Crystal record: STe2 (Fmmm)

This crystal was derived from SO2 (Aea2) by replacing O by Te.

Structure relaxed by r2SCAN+D3(BJ) in our DFT code. Relaxed separately: the hybrid HSE06+D3(BJ) (our DFT code) and rVV10 (VASP).

Computing times, on virtual CPUs of a shared AMD EPYC server
Method | k-points | One run
r2SCAN+D3(BJ) (our DFT code) | 4×6×6 | 36 s on 1 CPU
r2SCAN+D3(BJ) (VASP) | 4×6×6 | not given
rVV10 (VASP) | 4×6×6 | not given
SCAN (VASP) | 4×6×6 | not given
HSE12s (VASP) | 2×3×3 | not given
HSE06+D3(BJ) (our DFT code) | 4×6×6 | 86 s on 2 CPUs
RPA@r2SCAN (VASP) | n/a | not given
One run is the wall time to compute the 6-atom cell from scratch, at fixed geometry with those k-points, plus any analysis of its bands, orbitals and charges, which differs between methods. The RPA's time for a cell covers about twenty starts of its program, on the primitive cell and several k-meshes, which count as one run.

An atom moved by 1.1 Å as the cell relaxed, so its bonds may not be those that it was built with. The cell's proportions changed by 54% as it relaxed. A machine-learned potential finds that this structure, once disturbed, distorts and gains at least 6 meV per atom. The formation energy's elemental references include the S8 molecule. HSE06+D3(BJ) (our DFT code): In tests on layered crystals, this functional made a layer's own lattice about 1% too small, and put the layers about 3% too close. HSE06+D3(BJ) tends to make a metal's bands too wide and its moments too large, so a GGA is often nearer to measurement. The density of states is a broadened average over interpolated bands, and can be 20% or more from the value at the Fermi level itself.

data_STe2
_symmetry_space_group_name_H-M 'Fmmm'
_symmetry_Int_Tables_number 69
_cell_length_a 6.111
_cell_length_b 6.296
_cell_length_c 9.122
_cell_angle_alpha 90
_cell_angle_beta 90
_cell_angle_gamma 90
loop_
_atom_site_label
_atom_site_fract_x
_atom_site_fract_y
_atom_site_fract_z
Te1 0.25 0 0.25
S1 0 0 0.5

Property | r2SCAN+D3(BJ) | HSE06+D3(BJ) | rVV10
Formation energy (eV/atom) | 0.177 | 0.207 | 0.148
Volume per atom (Å³) | 29.25 | 27.78 | 31.23
Bulk modulus (GPa) | n/a | n/a | 47
Density of states within 0.4 eV of E_F (states/eV per atom) | 0.45 | 0.38 | 0.53
Shear modulus (GPa) | n/a | n/a | 17

It has no band gap in r2SCAN+D3(BJ), and the states at the Fermi level are mainly Te p and S p. It has none in HSE06+D3(BJ) either. With 6×8×8 k-points in place of 4×6×6, r2SCAN+D3(BJ) gives a density of states within 0.4 eV of E_F of 0.49 states/eV per atom.

At 0 K, r2SCAN+D3(BJ) finds no imaginary vibration at the zone centre. In r2SCAN+D3(BJ) it is unstable against its elements. The RPA's numerical error is about 5 meV per atom in a crystal with a clear gap and 15 in one without, or at times three times that, so it doesn't resolve smaller differences. In RPA@r2SCAN (VASP), at the r2SCAN+D3(BJ) geometry, this crystal's formation energy from the elements is 0.252 eV/atom.